Relaxed structures from a DFT study of N on O's site in BeO (P63mc)

They can include metastable forms and reference structures, such as a clean host or a free molecule. Learned potentials proposed many of the starting structures, and made any amorphous part.

A periodic cell (Be112NO111, net moment 1 μB), relaxed in r2SCAN with forces of up to 0.12 eV/Å left:
224
Lattice="-1.3454 11.6517 -4.3705 -9.4179 6.991 4.3705 9.4179 -2.3303 8.741" pbc="T T T"
O -1.345 8.54 -2.718
O -2.712 10.846 -2.721
O 0.022 10.847 -2.723
O -4.073 13.2 -2.72
Be -1.345 10.101 -2.187
Be -2.731 12.407 -2.192
O 0.001 3.108 -0.526
O -1.346 5.441 -0.534
O -2.692 7.77 -0.534
O 0.001 7.771 -0.534
O -4.041 10.094 -0.531
O -1.346 10.098 -0.535
O 1.35 10.095 -0.533
O -5.389 12.426 -0.531
O -2.705 12.422 -0.523
O -6.726 14.756 -0.534
Be 0.004 1.552 -0.126
Be -1.356 3.894 0.011
Be -2.692 6.219 0.002
Be 0 6.219 0.001
Be -4.038 8.544 0.002
Be -1.346 8.547 0
Be 1.347 8.544 0.002
Be -5.383 10.874 0.002
Be -2.692 10.871 0.001
Be 0 10.872 -0.001
Be -6.729 13.204 0.002
Be -4.042 13.206 0.002
Be -8.07 15.532 0.001
Be -9.414 17.851 0.009
O -1.36 3.916 1.65
O -1.346 13.205 1.648
O -4.041 3.886 1.653
O 1.358 3.917 1.65
O -5.384 6.216 1.652
O -2.696 6.224 1.652
O -0.001 6.223 1.652
O 2.695 6.224 1.653
O -6.727 8.545 1.654
O -4.038 8.546 1.653
O -1.346 8.548 1.652
O 1.346 8.547 1.653
O 4.037 8.548 1.652
O -8.073 10.875 1.654
O -5.382 10.874 1.654
O -2.692 10.874 1.654
O -0.001 10.875 1.652
O 2.69 10.876 1.652
O -9.418 13.203 1.652
O -6.727 13.203 1.653
O -4.038 13.205 1.654
O -8.067 15.527 1.651
O -5.38 15.534 1.653
N -0.003 1.555 1.775
Be 1.385 0.753 2.171
Be -2.69 3.106 2.184
Be 2.687 3.107 2.184
Be -0.002 3.153 2.179
Be -4.036 5.439 2.186
Be 4.036 5.439 2.186
Be -1.352 5.452 2.188
Be 1.35 5.453 2.188
Be -5.378 7.768 2.187
Be -2.692 7.772 2.186
Be -0.001 7.773 2.187
Be 2.692 7.773 2.187
Be -6.725 10.1 2.189
Be -4.036 10.098 2.187
Be -1.346 10.1 2.186
Be 1.344 10.1 2.186
Be 4.033 10.099 2.187
Be -8.072 12.431 2.187
Be -5.382 12.428 2.187
Be -2.69 12.429 2.182
Be -0.002 12.429 2.182
Be -9.417 14.758 2.186
Be -6.724 14.755 2.186
Be -4.036 14.758 2.186
Be -8.062 17.077 2.187
O 1.356 0.771 3.843
O 4.042 0.776 3.839
O -2.692 3.107 3.837
O -0.001 3.122 3.848
O 2.691 3.108 3.836
O 5.382 3.106 3.837
O -6.724 5.435 3.835
O -4.034 5.438 3.838
O -1.347 5.443 3.84
O 1.347 5.444 3.84
O 4.034 5.438 3.837
O -8.07 7.766 3.841
O -5.379 7.768 3.836
O -2.69 7.77 3.838
O -0.001 7.771 3.839
O 2.69 7.77 3.839
O 5.38 7.767 3.837
O -6.725 10.1 3.84
O -4.037 10.098 3.838
O -1.346 10.099 3.838
O 1.343 10.099 3.837
O 4.034 10.098 3.837
O -8.072 12.432 3.837
O -5.382 12.429 3.838
O -2.692 12.428 3.837
O -0.001 12.428 3.836
O -6.725 14.759 3.837
O -4.036 14.759 3.838
Be 4.038 -0.777 4.371
Be -0.001 1.554 4.357
Be 2.694 1.556 4.37
Be 5.384 1.554 4.373
Be -4.036 3.884 4.37
Be -1.349 3.887 4.372
Be 1.348 3.887 4.372
Be 4.035 3.883 4.37
Be -5.378 6.213 4.371
Be -2.69 6.217 4.373
Be 0 6.216 4.372
Be 2.69 6.216 4.373
Be 5.379 6.211 4.372
Be -6.712 8.55 4.38
Be -4.032 8.545 4.373
Be -1.345 8.546 4.373
Be 1.344 8.546 4.372
Be 4.034 8.544 4.373
Be 6.725 8.531 4.382
Be -8.062 10.885 4.383
Be -5.378 10.878 4.376
Be -2.691 10.876 4.372
Be -0.002 10.876 4.371
Be 2.686 10.875 4.372
Be 5.369 10.88 4.382
Be -6.725 13.209 4.373
Be -4.036 13.205 4.372
Be -1.346 13.204 4.37
Be 1.344 13.204 4.371
Be -5.381 15.535 4.372
Be -2.691 15.533 4.369
O 6.727 -0.776 6.025
O 2.691 1.553 6.023
O 5.383 1.552 6.025
O -1.347 3.885 6.025
O 1.346 3.884 6.025
O 4.034 3.881 6.023
O 6.726 3.882 6.023
O -5.374 6.21 6.022
O -2.688 6.214 6.025
O -0.001 6.213 6.025
O 2.688 6.212 6.025
O 5.375 6.205 6.022
O -6.692 8.541 6.019
O -4.026 8.544 6.024
O -1.343 8.544 6.025
O 1.343 8.543 6.025
O 4.029 8.54 6.023
O -5.379 10.877 6.024
O -2.69 10.876 6.024
O -0.003 10.875 6.024
O 2.68 10.873 6.023
O -4.036 13.207 6.023
O -1.347 13.206 6.023
O 1.343 13.205 6.022
O -2.691 15.536 6.024
Be 4.035 0.777 6.557
Be 6.726 0.778 6.56
Be 0 3.105 6.552
Be 2.69 3.105 6.556
Be 5.381 3.107 6.557
Be 8.072 3.111 6.558
Be -4.032 5.435 6.557
Be -1.345 5.436 6.558
Be 1.344 5.436 6.557
Be 4.034 5.433 6.556
Be 6.726 5.437 6.556
Be -5.366 7.766 6.558
Be -2.687 7.768 6.557
Be 0 7.766 6.557
Be 2.688 7.765 6.557
Be 5.373 7.755 6.558
Be -4.036 10.099 6.556
Be -1.347 10.098 6.556
Be 1.34 10.098 6.556
Be 4.02 10.095 6.558
Be -2.692 12.428 6.556
Be -0.002 12.428 6.556
Be 2.689 12.428 6.556
Be -4.039 14.758 6.557
Be -1.346 14.757 6.558
O 8.073 -1.554 8.215
O 4.035 0.777 8.208
O 6.725 0.778 8.211
O 0 3.107 8.207
O 2.691 3.106 8.208
O 5.381 3.108 8.208
O -4.033 5.436 8.209
O -1.345 5.437 8.212
O 1.345 5.436 8.212
O 4.034 5.435 8.208
O -2.688 7.768 8.209
O 0 7.768 8.212
O 2.688 7.766 8.21
O -1.346 10.098 8.208
O 1.342 10.097 8.208
O -2.692 12.428 8.208
O 0 12.428 8.207
O -1.344 14.756 8.21
Be 5.377 1.556 8.746
Be 1.346 3.88 8.74
Be 4.036 3.883 8.743
Be -2.691 6.215 8.741
Be 0 6.214 8.74
Be 2.692 6.214 8.741
Be -1.346 8.546 8.742
Be 1.346 8.545 8.742
Be -2.692 10.875 8.742
Be -0.001 10.875 8.742
Be -1.346 13.2 8.745
O 1.346 3.883 10.394
O 0 6.214 10.402
O -1.345 8.545 10.395
Be 2.694 3.104 10.927
Be -1.354 5.433 10.916
Be 1.355 5.432 10.914
Be 0 7.778 10.916

A periodic cell (Be112NO111, charge +2, net moment 1 μB), relaxed in r2SCAN:
224
Lattice="-1.3454 11.6517 -4.3705 -9.4179 6.991 4.3705 9.4179 -2.3303 8.741" pbc="T T T"
O -1.343 8.534 -2.711
O -2.678 10.87 -2.724
O -4.022 13.198 -2.731
O 0.06 10.768 -2.647
Be -1.326 10.058 -2.143
Be -2.935 12.27 -2.105
O -0.034 3.181 -0.601
O -2.677 12.425 -0.57
O -1.355 5.458 -0.536
O -2.691 7.773 -0.528
O 0.007 7.766 -0.528
O -4.031 10.1 -0.536
O -1.343 10.09 -0.516
O 1.368 10.082 -0.506
O -5.372 12.431 -0.54
O -6.724 14.764 -0.536
Be -0.228 1.687 -0.267
Be -1.376 3.93 -0.027
Be -2.7 6.226 -0.001
Be 0.003 6.221 -0.004
Be -4.029 8.541 0.008
Be -1.34 8.532 0.014
Be 1.358 8.531 0.017
Be -2.68 10.848 0.023
Be 0.016 10.847 0.027
Be -5.376 10.879 0.004
Be 2.708 10.863 0.023
Be -6.726 13.209 0.001
Be -4.045 13.217 0.014
Be -8.065 15.521 0.009
Be -9.424 17.743 0.115
N 0.443 1.299 1.191
O -1.329 3.877 1.64
O 1.359 3.876 1.646
O -6.735 8.547 1.65
O -8.064 10.879 1.639
O -6.715 13.195 1.648
O -4.027 13.198 1.645
O -1.342 13.2 1.629
O -5.368 15.525 1.649
O -4.027 3.882 1.654
O -5.39 6.218 1.66
O -2.695 6.215 1.653
O 0.005 6.206 1.654
O 2.701 6.214 1.652
O -4.045 8.542 1.659
O -1.345 8.537 1.66
O 1.348 8.534 1.662
O 4.039 8.542 1.653
O -5.383 10.867 1.655
O -2.69 10.871 1.653
O 0.001 10.869 1.661
O 2.689 10.871 1.664
O -9.414 13.202 1.652
O -8.049 15.505 1.656
Be -2.693 3.111 2.191
Be 2.736 3.112 2.228
Be -4.039 5.438 2.19
Be 4.048 5.44 2.191
Be -1.359 5.477 2.188
Be 1.372 5.478 2.19
Be -5.383 7.762 2.197
Be -2.693 7.771 2.191
Be 0.003 7.769 2.194
Be 2.696 7.77 2.191
Be -6.729 10.105 2.19
Be -4.036 10.095 2.194
Be -1.342 10.091 2.196
Be 1.346 10.091 2.195
Be 4.024 10.094 2.182
Be -8.065 12.438 2.179
Be -5.375 12.422 2.186
Be -2.685 12.422 2.189
Be 0.003 12.422 2.19
Be -9.407 14.748 2.192
Be -6.707 14.74 2.19
Be -4.033 14.75 2.188
Be -8.012 17.022 2.231
Be 1.554 0.657 2.263
Be 0.018 3.4 2.265
O 1.369 0.763 3.838
O -2.684 3.105 3.831
O 0.012 3.097 3.801
O 5.388 3.106 3.84
O -4.043 5.441 3.839
O -1.342 5.429 3.833
O 1.349 5.429 3.837
O 4.039 5.436 3.842
O -2.694 7.763 3.837
O 0 7.76 3.842
O 2.691 7.761 3.843
O 5.382 7.765 3.836
O -4.039 10.093 3.843
O -1.347 10.095 3.84
O 1.339 10.095 3.842
O 4.016 10.096 3.838
O -8.067 12.43 3.835
O -5.377 12.423 3.836
O -2.687 12.425 3.835
O -0.001 12.429 3.839
O -6.717 14.75 3.84
O -4.031 14.75 3.833
O 4.061 0.765 3.863
O 2.701 3.108 3.857
O -6.746 5.464 3.855
O -5.414 7.773 3.853
O -6.737 10.086 3.853
O -8.246 7.869 4.344
Be 5.327 10.88 4.344
Be 0.023 1.539 4.359
Be 2.722 1.55 4.396
Be 5.396 1.556 4.382
Be -4.038 3.887 4.374
Be -1.36 3.886 4.382
Be 1.375 3.889 4.393
Be 4.054 3.886 4.381
Be -5.379 6.214 4.394
Be -2.693 6.215 4.374
Be 0.003 6.215 4.375
Be 2.698 6.213 4.375
Be 5.383 6.209 4.368
Be -4.018 8.546 4.38
Be -1.343 8.544 4.372
Be 1.344 8.544 4.371
Be 4.029 8.539 4.364
Be 6.712 8.536 4.352
Be -8.071 10.893 4.352
Be -5.366 10.888 4.379
Be -2.687 10.873 4.375
Be -0.003 10.874 4.373
Be 2.673 10.876 4.368
Be -6.716 13.206 4.369
Be -4.03 13.2 4.372
Be -1.346 13.193 4.375
Be 1.345 13.198 4.376
Be -5.376 15.528 4.372
Be -2.694 15.521 4.358
Be -6.623 8.612 4.486
O 6.711 -0.771 6.002
O 2.693 1.551 6.031
O 5.381 1.557 6.029
O -1.339 3.875 6.014
O 1.346 3.883 6.031
O 4.038 3.882 6.028
O 6.726 3.886 6.023
O -5.359 6.201 6.04
O -2.679 6.207 6.019
O 0.008 6.209 6.03
O 2.69 6.21 6.033
O 5.383 6.207 6.022
O -3.999 8.542 6.025
O -1.332 8.545 6.02
O 1.352 8.546 6.023
O 4.044 8.545 6.022
O -5.371 10.878 6.029
O -2.684 10.878 6.023
O 0.003 10.881 6.024
O 2.689 10.88 6.022
O -4.032 13.204 6.023
O -1.341 13.215 6.029
O 1.346 13.218 6.031
O -2.691 15.529 6.01
O -6.604 8.548 6.094
Be 6.717 0.784 6.541
Be -0.001 3.095 6.549
Be 8.068 3.12 6.546
Be -1.344 5.431 6.547
Be 0.006 7.776 6.545
Be 2.69 7.771 6.547
Be 4.038 0.773 6.563
Be 2.701 3.1 6.558
Be 5.384 3.107 6.56
Be -4.016 5.422 6.561
Be 1.348 5.437 6.552
Be 4.04 5.428 6.553
Be 6.729 5.429 6.561
Be -5.294 7.749 6.599
Be 5.36 7.727 6.558
Be -2.666 7.765 6.554
Be -4.017 10.099 6.562
Be -1.34 10.103 6.553
Be 1.34 10.103 6.553
Be 3.996 10.094 6.555
Be -2.686 12.428 6.556
Be 0.002 12.431 6.56
Be 2.69 12.434 6.556
Be -4.043 14.75 6.551
Be -1.354 14.758 6.561
O 7.993 -1.559 8.141
O 4.034 0.778 8.214
O 6.722 0.781 8.206
O 0.001 3.096 8.198
O 2.695 3.104 8.209
O 5.378 3.111 8.213
O -4.028 5.427 8.208
O -1.347 5.432 8.2
O 4.042 5.439 8.207
O -2.683 7.768 8.203
O 0.002 7.777 8.201
O 2.699 7.774 8.201
O -1.343 10.108 8.203
O 1.351 10.104 8.204
O -2.689 12.432 8.209
O 0.003 12.436 8.214
O -1.34 14.776 8.225
O 1.344 5.438 8.259
Be 5.371 1.56 8.741
Be 1.345 3.833 8.697
Be 4.039 3.883 8.745
Be -2.702 6.217 8.726
Be -0.044 6.242 8.682
Be 2.733 6.24 8.697
Be -1.353 8.561 8.724
Be 1.354 8.557 8.727
Be -2.689 10.877 8.741
Be 0.002 10.877 8.74
Be -1.351 13.188 8.749
O 1.339 3.891 10.391
Be 1.334 5.444 10.43
O -0.017 6.225 10.389
O -1.357 8.556 10.372
Be 2.694 3.113 10.939
Be -1.398 5.417 10.865
Be -0.007 7.826 10.864

A periodic cell (Be112NO111, charge +5), relaxed in r2SCAN:
224
Lattice="-1.3454 11.6517 -4.3705 -9.4179 6.991 4.3705 9.4179 -2.3303 8.741" pbc="T T T"
O -1.327 8.61 -2.723
O -2.671 10.897 -2.725
O -4.007 13.202 -2.719
O 0.063 11.115 -2.508
Be -1.414 10.089 -2.136
Be -2.981 12.26 -2.063
O 0.019 3.096 -0.552
O -1.333 5.431 -0.529
O -2.677 7.774 -0.537
O 0.005 7.772 -0.523
O -4.02 10.108 -0.542
O -1.334 10.101 -0.522
O 1.375 10.079 -0.48
O -2.678 12.43 -0.546
O -5.376 12.45 -0.544
O -6.737 14.791 -0.527
Be -1.346 3.886 -0.011
Be -2.675 6.214 -0.009
Be 0.003 6.215 0.003
Be -1.339 8.518 0.022
Be 1.36 8.498 0.044
Be -4.002 8.551 -0.009
Be -5.36 10.907 -0.017
Be -2.683 10.852 0.043
Be -6.739 13.225 -0.002
Be -4.065 13.231 0.026
Be -1.422 13.252 0.035
Be -8.091 15.538 0.019
Be -5.38 15.524 0.003
Be 0.018 10.74 0.071
Be 2.722 10.855 0.075
O -5.354 6.201 1.636
O -2.678 6.22 1.65
O -8.085 10.918 1.616
O -5.361 10.909 1.625
O -6.728 13.226 1.649
O -4.029 13.216 1.648
O -1.337 13.204 1.63
O -4.016 3.872 1.653
O -1.322 3.871 1.657
O 1.341 3.863 1.653
O 0.008 6.211 1.664
O 2.694 6.211 1.658
O -4.027 8.547 1.651
O -1.341 8.545 1.663
O 1.347 8.537 1.674
O 4.027 8.544 1.656
O -2.687 10.875 1.657
O 0.005 10.876 1.653
O 2.698 10.871 1.684
O -9.421 13.242 1.652
O -5.386 15.548 1.65
O -8.084 15.588 1.667
O -6.711 8.564 1.759
O 2.523 1.395 1.867
Be -5.286 7.716 2.107
Be -6.723 10.28 2.104
Be -2.684 3.106 2.198
Be 2.667 3.178 2.241
Be -3.984 5.41 2.161
Be 4.031 5.436 2.192
Be -1.35 5.486 2.191
Be 1.366 5.499 2.2
Be -2.673 7.775 2.197
Be 0.004 7.774 2.209
Be 2.693 7.77 2.204
Be -4.031 10.11 2.192
Be -1.347 10.092 2.211
Be 1.357 10.087 2.219
Be 4.033 10.09 2.206
Be -2.699 12.422 2.197
Be 0.006 12.42 2.203
Be -8.084 12.48 2.183
Be -5.373 12.46 2.191
Be -9.425 14.776 2.202
Be -6.718 14.756 2.198
Be -4.039 14.757 2.194
Be 0.005 3.45 2.315
Be -7.963 17.021 2.32
N 1.281 0.819 2.41
Be -6.752 8.629 3.473
O 1.39 0.756 3.816
O -2.684 3.109 3.842
O 0.011 3.106 3.835
O 5.381 3.108 3.85
O -4.008 5.428 3.82
O -1.337 5.439 3.843
O 4.035 5.436 3.845
O -6.74 5.51 3.847
O -2.719 7.77 3.848
O 5.384 7.773 3.838
Be -9.399 8.538 3.845
O -6.741 10.146 3.759
O -4.059 10.084 3.838
O -1.353 10.096 3.843
O 1.347 10.097 3.849
O -8.076 12.428 3.838
O -5.383 12.423 3.837
O -2.699 12.418 3.828
O 0.002 12.424 3.831
O -6.726 14.753 3.84
O -4.044 14.754 3.83
O 4.069 0.763 3.892
O 2.694 3.104 3.86
O 1.35 5.429 3.853
O -5.456 7.748 3.856
O -0.006 7.764 3.854
O 2.693 7.764 3.855
O 4.053 10.098 3.85
O -8.024 7.745 3.956
Be -5.283 6.158 4.307
Be 6.72 8.542 4.348
Be -2.72 15.528 4.343
Be 2.817 1.607 4.441
Be 5.428 1.572 4.411
Be -1.376 3.908 4.401
Be 1.372 3.903 4.42
Be 4.066 3.904 4.391
Be -2.671 6.228 4.375
Be 0.005 6.226 4.383
Be 2.701 6.223 4.379
Be 5.386 6.215 4.363
Be 1.344 8.547 4.38
Be 4.035 8.545 4.371
Be -4.043 8.563 4.395
Be -1.35 8.55 4.379
Be -8.072 10.889 4.352
Be -5.381 10.878 4.368
Be -2.698 10.867 4.375
Be -0.003 10.865 4.379
Be 2.694 10.871 4.372
Be -6.722 13.202 4.372
Be -4.042 13.197 4.373
Be -1.357 13.163 4.357
Be 1.355 13.17 4.365
Be -5.385 15.524 4.38
Be -7.015 7.184 5.074
O 6.717 -0.773 6.017
O 2.695 1.553 6.026
O 5.393 1.56 6.04
O -1.344 3.886 6.028
O 4.041 3.884 6.037
O 6.736 3.904 6.026
O -2.697 6.217 6.023
O 5.385 6.215 6.023
O -5.437 6.25 5.99
O -4.082 8.532 6.04
O -1.357 8.545 6.025
O 4.043 8.549 6.031
O 1.345 8.55 6.032
O -5.425 10.83 6.024
O -2.716 10.858 6.023
O -0.008 10.879 6.023
O 2.691 10.882 6.023
O -4.049 13.19 6.025
O -1.364 13.172 5.997
O 1.353 13.201 6.022
O -2.725 15.529 5.987
O 1.349 3.894 6.063
O 0.01 6.211 6.055
O 2.687 6.211 6.061
Be 1.346 5.449 6.516
Be 4.051 5.431 6.548
Be -0.003 7.79 6.547
Be 2.684 7.787 6.545
Be -1.494 14.665 6.477
Be 4.059 0.769 6.582
Be 6.731 0.785 6.56
Be -0.01 3.104 6.56
Be 2.71 3.106 6.567
Be 5.403 3.112 6.562
Be 8.074 3.131 6.556
Be -3.984 5.409 6.569
Be -1.347 5.44 6.555
Be 6.734 5.443 6.553
Be 5.346 7.729 6.553
Be -2.675 7.772 6.566
Be -4.046 10.098 6.575
Be -1.354 10.103 6.557
Be 1.334 10.111 6.551
Be 3.989 10.101 6.552
Be -2.714 12.397 6.557
Be -0.007 12.414 6.554
Be 2.701 12.419 6.559
Be -4.077 14.741 6.554
Be -5.26 7.711 6.694
O -1.388 14.752 8.13
O 8.097 -1.559 8.187
O 4.047 0.776 8.215
O 6.747 0.771 8.213
O -0.003 3.095 8.212
O 2.699 3.098 8.223
O 5.397 3.106 8.209
O -4.042 5.439 8.199
O -1.355 5.441 8.205
O 4.052 5.443 8.221
O -2.685 7.773 8.21
O -0.005 7.784 8.205
O 2.701 7.783 8.215
O -1.345 10.115 8.207
O 1.344 10.122 8.2
O -2.688 12.434 8.209
O 0.001 12.46 8.206
O 1.358 5.434 8.414
Be 6.73 -0.769 8.73
Be 5.394 1.547 8.738
Be 1.344 3.79 8.664
Be 4.069 3.87 8.709
Be -2.707 6.226 8.741
Be -0.089 6.275 8.693
Be 2.772 6.268 8.651
Be -1.354 8.577 8.733
Be 1.336 8.585 8.707
Be -2.683 10.887 8.745
Be -0.005 10.893 8.737
Be -1.347 13.207 8.732
Be 1.331 5.45 10.216
O -0.019 6.231 10.422
O -1.347 8.565 10.387
O 1.34 3.866 10.496
Be 2.786 3.053 10.85
Be -1.411 5.409 10.873
Be -0.008 7.849 10.873
Be 1.268 3.867 12.223

A periodic cell (Be112NO111, charge +4, net moment 1 μB), relaxed in r2SCAN:
224
Lattice="-1.3454 11.6517 -4.3705 -9.4179 6.991 4.3705 9.4179 -2.3303 8.741" pbc="T T T"
O -1.349 8.559 -2.714
O -2.704 10.866 -2.706
O -4.009 13.192 -2.709
O -0.056 11.005 -2.43
Be -1.482 10 -2.104
Be -3.001 12.24 -2.036
O 0.013 3.122 -0.56
O -1.342 5.428 -0.527
O -2.693 7.748 -0.535
O 0.001 7.761 -0.517
O -4.041 10.093 -0.535
O -1.377 10.05 -0.49
O 1.356 10.073 -0.479
O -5.396 12.437 -0.536
O -2.74 12.42 -0.503
O -6.738 14.772 -0.525
Be -1.35 3.884 -0.009
Be -2.692 6.198 -0.002
Be 0.001 6.206 0.005
Be -4.025 8.53 -0.001
Be -1.36 8.481 0.037
Be 1.36 8.494 0.041
Be -5.385 10.886 0.001
Be 2.708 10.868 0.041
Be -6.747 13.218 0.005
Be -4.105 13.23 0.043
Be -8.082 15.542 0.008
Be -5.398 15.545 0.01
Be -0.009 10.666 0.114
Be -2.719 10.829 0.07
Be -1.512 13.276 0.092
O 1.346 3.855 1.647
O -5.361 6.208 1.629
O -4.021 8.547 1.641
O -6.693 8.565 1.63
O -8.065 10.9 1.632
O -5.372 10.891 1.641
O -4.021 3.872 1.658
O -1.327 3.867 1.659
O -2.688 6.209 1.654
O 0.007 6.201 1.665
O 2.699 6.215 1.658
O -1.34 8.53 1.671
O 1.347 8.533 1.674
O 4.033 8.546 1.66
O -2.693 10.871 1.676
O -0.004 10.857 1.674
O 2.691 10.873 1.668
O -9.419 13.223 1.658
O -6.732 13.223 1.655
O -4.043 13.214 1.664
O -1.358 13.206 1.656
O -5.387 15.545 1.659
O -8.09 15.583 1.668
Be -5.334 7.756 2.147
Be -6.713 10.15 2.145
Be -2.693 3.105 2.207
Be 2.727 3.132 2.175
Be -4.015 5.426 2.186
Be 4.047 5.446 2.192
Be -1.361 5.484 2.194
Be 1.376 5.487 2.194
Be -2.684 7.765 2.195
Be 0.006 7.762 2.212
Be 2.697 7.768 2.204
Be -4.04 10.097 2.196
Be -1.358 10.076 2.228
Be 1.361 10.08 2.222
Be 4.028 10.093 2.199
Be -5.388 12.441 2.194
Be -2.715 12.419 2.219
Be -0.005 12.414 2.203
Be -8.071 12.46 2.186
Be -9.42 14.761 2.204
Be -6.72 14.759 2.195
Be -4.048 14.764 2.201
Be 0.007 3.469 2.318
Be -7.946 17.037 2.298
N 0.807 0.552 2.592
Be -8.077 6.198 3.679
Be -9.427 8.565 3.682
O 1.219 0.664 3.837
O 4.03 0.774 3.826
O -2.697 3.11 3.85
O -0.005 3.091 3.834
O 2.688 3.086 3.824
O 5.383 3.106 3.837
O -4.034 5.44 3.84
O -1.341 5.431 3.843
O 1.349 5.416 3.843
O 4.038 5.437 3.844
O -6.715 5.453 3.809
O -5.336 7.766 3.79
O -2.672 7.763 3.84
O 5.388 7.772 3.844
O -4.033 10.099 3.841
O 4.047 10.098 3.848
O -6.706 10.151 3.79
O -8.07 12.43 3.843
O -5.373 12.445 3.838
O -2.692 12.428 3.844
O 0.003 12.423 3.83
O -6.725 14.757 3.843
O -4.039 14.765 3.839
O 0.01 7.756 3.855
O 2.696 7.76 3.851
O -1.342 10.092 3.852
O 1.352 10.092 3.85
O -8.076 7.783 4.047
Be -6.519 8.68 4.233
Be -8.061 10.894 4.348
Be 2.865 1.641 4.427
Be 5.415 1.562 4.373
Be -1.394 3.912 4.407
Be 1.373 3.89 4.407
Be 4.065 3.902 4.372
Be -5.36 6.216 4.357
Be -2.688 6.221 4.378
Be 0.007 6.216 4.386
Be 2.699 6.215 4.382
Be 5.387 6.211 4.366
Be -1.33 8.54 4.385
Be 1.351 8.54 4.384
Be 4.034 8.543 4.371
Be 6.721 8.541 4.358
Be -3.981 8.552 4.369
Be -5.345 10.92 4.37
Be -2.682 10.873 4.383
Be 0.004 10.865 4.382
Be 2.692 10.871 4.375
Be -6.718 13.208 4.374
Be -4.034 13.214 4.38
Be -1.347 13.179 4.369
Be 1.352 13.18 4.367
Be -5.383 15.536 4.38
Be -2.71 15.53 4.354
Be -7.773 7.744 5.54
O -6.589 8.601 5.902
O 6.718 -0.775 6.016
O 2.68 1.541 5.999
O 5.38 1.546 6.018
O -1.345 3.884 6.034
O 1.345 3.881 6.044
O 4.03 3.869 6.019
O 6.725 3.881 6.021
O -5.398 6.225 6.024
O -2.686 6.214 6.027
O 0.008 6.206 6.048
O 2.683 6.204 6.044
O 5.377 6.2 6.022
O -4.004 8.544 6.019
O -1.332 8.543 6.031
O 1.347 8.545 6.033
O 4.034 8.544 6.029
O -5.372 10.89 6.021
O -2.686 10.875 6.026
O 0.002 10.88 6.026
O 2.69 10.878 6.024
O -4.034 13.208 6.029
O -1.346 13.195 6.012
O 1.355 13.196 6.013
O -2.709 15.528 6.003
Be 4.035 5.419 6.548
Be -1.434 14.702 6.506
Be 4.051 0.762 6.573
Be 6.724 0.782 6.555
Be -0.008 3.114 6.576
Be 2.696 3.104 6.564
Be 5.386 3.097 6.555
Be 8.069 3.124 6.558
Be -4.013 5.436 6.563
Be -1.349 5.443 6.559
Be 1.345 5.441 6.555
Be 6.712 5.409 6.559
Be 5.319 7.712 6.562
Be -5.309 7.772 6.551
Be -2.666 7.772 6.558
Be 0.004 7.778 6.554
Be 2.679 7.772 6.551
Be -4.018 10.104 6.555
Be -1.34 10.101 6.559
Be 1.336 10.103 6.558
Be 3.979 10.093 6.561
Be -2.696 12.415 6.559
Be 0.003 12.419 6.558
Be 2.699 12.42 6.564
Be -4.063 14.745 6.56
O 8.076 -1.56 8.187
O 4.04 0.773 8.207
O 6.739 0.769 8.212
O 0.001 3.103 8.222
O 2.688 3.098 8.213
O 5.386 3.093 8.203
O -4.044 5.442 8.21
O -1.348 5.443 8.222
O 4.046 5.428 8.197
O -2.686 7.769 8.208
O 0 7.768 8.222
O 2.694 7.776 8.201
O -1.342 10.105 8.209
O 1.34 10.109 8.207
O -2.686 12.432 8.211
O 0.001 12.445 8.212
O -1.361 14.761 8.174
O 1.339 5.43 8.315
Be 6.725 -0.771 8.736
Be 5.384 1.547 8.744
Be 1.347 3.828 8.689
Be 4.057 3.873 8.722
Be -2.708 6.224 8.736
Be -0.045 6.244 8.68
Be 2.754 6.248 8.693
Be -1.353 8.565 8.732
Be 1.35 8.567 8.722
Be -2.683 10.877 8.739
Be -0.003 10.882 8.743
Be -1.343 13.194 8.738
Be 1.387 5.463 10.417
O -1.35 8.558 10.386
O 1.351 3.887 10.499
O 0.005 6.22 10.502
Be 2.785 3.057 10.878
Be -1.431 5.392 10.878
Be 0.004 7.878 10.873
